Relaxed structures: CuBSe2

In CuBSe2, one Cu atom in 10 was replaced by Zn, Ag or Cd. All runs used one cell of 40 atoms, in which the atoms and the lattice relaxed.

CuBSe2 (I-42d), relaxed in r2SCAN+rVV10:
{"group": "I-42d", "cell": {"a": 5.267, "c": 9.639}, "sites": [["B", "4b", 0, 0, 0.5], ["Cu", "4a", 0, 0, 0], ["Se", "8d", 0.2042, 0.25, 0.625]]}

Zn substituting for Cu in CuBSe2 (I-42d), 1 in 10, relaxed in r2SCAN:
{"group": "I-4", "cell": {"a": 11.853, "c": 9.698}, "sites": [["B", "2a", 0, 0, 0], ["B", "2c", 0, 0.5, 0.25], ["B", "8g", 0.1014, 0.302, 0.4971], ["B", "8g", 0.1026, 0.8006, 0.7528], ["Cu", "2d", 0, 0.5, 0.75], ["Cu", "8g", 0.0985, 0.799, 0.2503], ["Cu", "8g", 0.1002, 0.3004, 0.999], ["Se", "8g", 0.0315, 0.6402, 0.3753], ["Se", "8g", 0.0416, 0.1718, 0.628], ["Se", "8g", 0.059, 0.1322, 0.1239], ["Se", "8g", 0.0686, 0.6595, 0.8752], ["Se", "8g", 0.232, 0.2414, 0.3738], ["Zn", "2b", 0, 0, 0.5]]}

Zn substituting for Cu in CuBSe2 (I-42d), 1 in 10, relaxed in PBEsol:
{"group": "I-4", "cell": {"a": 11.751, "c": 9.655}, "sites": [["B", "2a", 0, 0, 0], ["B", "2c", 0, 0.5, 0.25], ["B", "8g", 0.1012, 0.3022, 0.4972], ["B", "8g", 0.1024, 0.8003, 0.7525], ["Cu", "2d", 0, 0.5, 0.75], ["Cu", "8g", 0.0985, 0.7991, 0.2503], ["Cu", "8g", 0.1003, 0.3002, 0.9993], ["Se", "8g", 0.0322, 0.6404, 0.3753], ["Se", "8g", 0.0422, 0.1721, 0.6283], ["Se", "8g", 0.0588, 0.1325, 0.1241], ["Se", "8g", 0.0677, 0.6591, 0.8753], ["Se", "8g", 0.2325, 0.2418, 0.3739], ["Zn", "2b", 0, 0, 0.5]]}

Zn substituting for Cu in CuBSe2 (I-42d), 1 in 10, relaxed in r2SCAN+rVV10:
{"group": "I-4", "cell": {"a": 11.812, "c": 9.651}, "sites": [["B", "2a", 0, 0, 0], ["B", "2c", 0, 0.5, 0.25], ["B", "8g", 0.1014, 0.3021, 0.4972], ["B", "8g", 0.1026, 0.8006, 0.7526], ["Cu", "2d", 0, 0.5, 0.75], ["Cu", "8g", 0.0985, 0.799, 0.2505], ["Cu", "8g", 0.1003, 0.3003, 0.999], ["Se", "8g", 0.0317, 0.6403, 0.3754], ["Se", "8g", 0.0418, 0.1717, 0.6279], ["Se", "8g", 0.0589, 0.1323, 0.1239], ["Se", "8g", 0.0683, 0.6594, 0.8751], ["Se", "8g", 0.2322, 0.2416, 0.3738], ["Zn", "2b", 0, 0, 0.5]]}

Ag substituting for Cu in CuBSe2 (I-42d), 1 in 10, relaxed in r2SCAN:
{"group": "I-4", "cell": {"a": 11.915, "c": 9.653}, "sites": [["Ag", "2b", 0, 0, 0.5], ["B", "2a", 0, 0, 0], ["B", "2d", 0, 0.5, 0.75], ["B", "8g", 0.0993, 0.3036, 0.4999], ["B", "8g", 0.0996, 0.7976, 0.2488], ["Cu", "2c", 0, 0.5, 0.25], ["Cu", "8g", 0.099, 0.7985, 0.7522], ["Cu", "8g", 0.102, 0.2984, 0.9981], ["Se", "8g", 0.0319, 0.6403, 0.6256], ["Se", "8g", 0.0439, 0.1784, 0.3674], ["Se", "8g", 0.0603, 0.1301, 0.874], ["Se", "8g", 0.0658, 0.6593, 0.1223], ["Se", "8g", 0.2303, 0.2405, 0.6241]]}

Ag substituting for Cu in CuBSe2 (I-42d), 1 in 10, relaxed in PBEsol:
{"group": "I-4", "cell": {"a": 11.797, "c": 9.632}, "sites": [["Ag", "2b", 0, 0, 0.5], ["B", "2a", 0, 0, 0], ["B", "2d", 0, 0.5, 0.75], ["B", "8g", 0.0993, 0.3034, 0.5001], ["B", "8g", 0.0998, 0.7978, 0.2487], ["Cu", "2c", 0, 0.5, 0.25], ["Cu", "8g", 0.0991, 0.7986, 0.7524], ["Cu", "8g", 0.102, 0.2984, 0.9983], ["Se", "8g", 0.0327, 0.6406, 0.6256], ["Se", "8g", 0.0442, 0.1775, 0.3673], ["Se", "8g", 0.0599, 0.1309, 0.8742], ["Se", "8g", 0.0652, 0.659, 0.1225], ["Se", "8g", 0.2308, 0.2409, 0.6241]]}

Ag substituting for Cu in CuBSe2 (I-42d), 1 in 10, relaxed in r2SCAN+rVV10:
{"group": "I-4", "cell": {"a": 11.871, "c": 9.618}, "sites": [["Ag", "2b", 0, 0, 0.5], ["B", "2a", 0, 0, 0], ["B", "2d", 0, 0.5, 0.75], ["B", "8g", 0.0993, 0.3036, 0.5], ["B", "8g", 0.0996, 0.7976, 0.2488], ["Cu", "2c", 0, 0.5, 0.25], ["Cu", "8g", 0.099, 0.7986, 0.7522], ["Cu", "8g", 0.1021, 0.2984, 0.9981], ["Se", "8g", 0.0321, 0.6404, 0.6257], ["Se", "8g", 0.0441, 0.1782, 0.3674], ["Se", "8g", 0.0602, 0.1303, 0.874], ["Se", "8g", 0.0655, 0.6592, 0.1223], ["Se", "8g", 0.2305, 0.2407, 0.6241]]}

Cd substituting for Cu in CuBSe2 (I-42d), 1 in 10, relaxed in r2SCAN:
{"group": "I-4", "cell": {"a": 11.933, "c": 9.691}, "sites": [["B", "2a", 0, 0, 0], ["B", "2d", 0, 0.5, 0.75], ["B", "8g", 0.1008, 0.3051, 0.5026], ["B", "8g", 0.1023, 0.7979, 0.2459], ["Cd", "2b", 0, 0, 0.5], ["Cu", "2c", 0, 0.5, 0.25], ["Cu", "8g", 0.0979, 0.7976, 0.7519], ["Cu", "8g", 0.1021, 0.2991, 0.9988], ["Se", "8g", 0.0316, 0.64, 0.6253], ["Se", "8g", 0.0445, 0.181, 0.3647], ["Se", "8g", 0.0598, 0.1308, 0.8751], ["Se", "8g", 0.0659, 0.6592, 0.122], ["Se", "8g", 0.231, 0.2412, 0.6252]]}

Cd substituting for Cu in CuBSe2 (I-42d), 1 in 10, relaxed in PBEsol:
{"group": "I-4", "cell": {"a": 11.822, "c": 9.652}, "sites": [["B", "2a", 0, 0, 0], ["B", "2d", 0, 0.5, 0.75], ["B", "8g", 0.1007, 0.3051, 0.5027], ["B", "8g", 0.1024, 0.7979, 0.2462], ["Cd", "2b", 0, 0, 0.5], ["Cu", "2c", 0, 0.5, 0.25], ["Cu", "8g", 0.0977, 0.7977, 0.7519], ["Cu", "8g", 0.1022, 0.2988, 0.999], ["Se", "8g", 0.0325, 0.6402, 0.6253], ["Se", "8g", 0.045, 0.1809, 0.3643], ["Se", "8g", 0.0597, 0.1314, 0.8752], ["Se", "8g", 0.0652, 0.6589, 0.1222], ["Se", "8g", 0.2315, 0.2416, 0.6252]]}

Cd substituting for Cu in CuBSe2 (I-42d), 1 in 10, relaxed in r2SCAN+rVV10:
{"group": "I-4", "cell": {"a": 11.892, "c": 9.64}, "sites": [["B", "2a", 0, 0, 0], ["B", "2d", 0, 0.5, 0.75], ["B", "8g", 0.1009, 0.3052, 0.5026], ["B", "8g", 0.1024, 0.7979, 0.246], ["Cd", "2b", 0, 0, 0.5], ["Cu", "2c", 0, 0.5, 0.25], ["Cu", "8g", 0.0978, 0.7978, 0.7516], ["Cu", "8g", 0.1022, 0.2989, 0.9988], ["Se", "8g", 0.0319, 0.64, 0.6253], ["Se", "8g", 0.0447, 0.181, 0.3648], ["Se", "8g", 0.0598, 0.1309, 0.875], ["Se", "8g", 0.0656, 0.6591, 0.122], ["Se", "8g", 0.2312, 0.2414, 0.6252]]}
